Computed properties of MgZn3Se4 (Pm-3m)

This crystal was derived from MgSe (Fm-3m) by replacing 75% of the Mg by Zn in an ordered pattern.

Method
PBE: plane-wave DFT (our DFT code), gave the structure
PET-OMat-S: machine-learned potential, relaxed for itself

Computing times, on virtual CPUs of a shared Intel Xeon (Granite Rapids) server
Method | k-points | One run
PBE (our DFT code) | 6×6×6 | 36 s on 1 CPU
PET-OMat-S | n/a | under 1 s on 1 CPU
One run is the wall time to compute the 8-atom cell from scratch, at fixed geometry with those k-points, plus any analysis of its bands, orbitals and charges, which differs between methods.

A machine-learned potential finds that this structure, once disturbed, distorts and gains at least 112 meV per atom. The density of states is a broadened average over interpolated bands, and can be 20% or more from the value at the Fermi level itself. The orbitals' densities at the program's own Fermi level add up to more than the PBE density of states. Two such values in three are over 10% too low, and some by half.

Structure
data_MgZn3Se4
_symmetry_space_group_name_H-M 'Pm-3m'
_symmetry_Int_Tables_number 221
_cell_length_a 5.407
_cell_length_b 5.407
_cell_length_c 5.407
_cell_angle_alpha 90
_cell_angle_beta 90
_cell_angle_gamma 90
loop_
_atom_site_label
_atom_site_fract_x
_atom_site_fract_y
_atom_site_fract_z
Zn1 0 0 0.5
Mg1 0.5 0.5 0.5
Se1 0 0.5 0.5
Se2 0 0 0

Properties
Property | Method and value
Formation energy (eV/atom) | PBE gives −0.601, PET-OMat-S gives −0.603
Volume per atom (Å³) | PBE gives 19.76, PET-OMat-S gives 19.80
Bulk modulus (GPa) | PBE gives 67, PET-OMat-S gives 72
Density of states within 0.4 eV of E_F (states/eV per atom) | PBE gives 0.19
Shear modulus (GPa) | PBE gives 34, PET-OMat-S gives 37
Debye temperature from elasticity (K) | PBE gives 302, PET-OMat-S gives 314

It has no band gap in PBE, and the states at the Fermi level are mainly Se p and Zn s.

Stability
At 0 K, PBE finds no imaginary vibration at the zone centre, though PBE in the program VASP finds it unstable, with imaginary vibration at the zone centre (down to 29i cm⁻¹).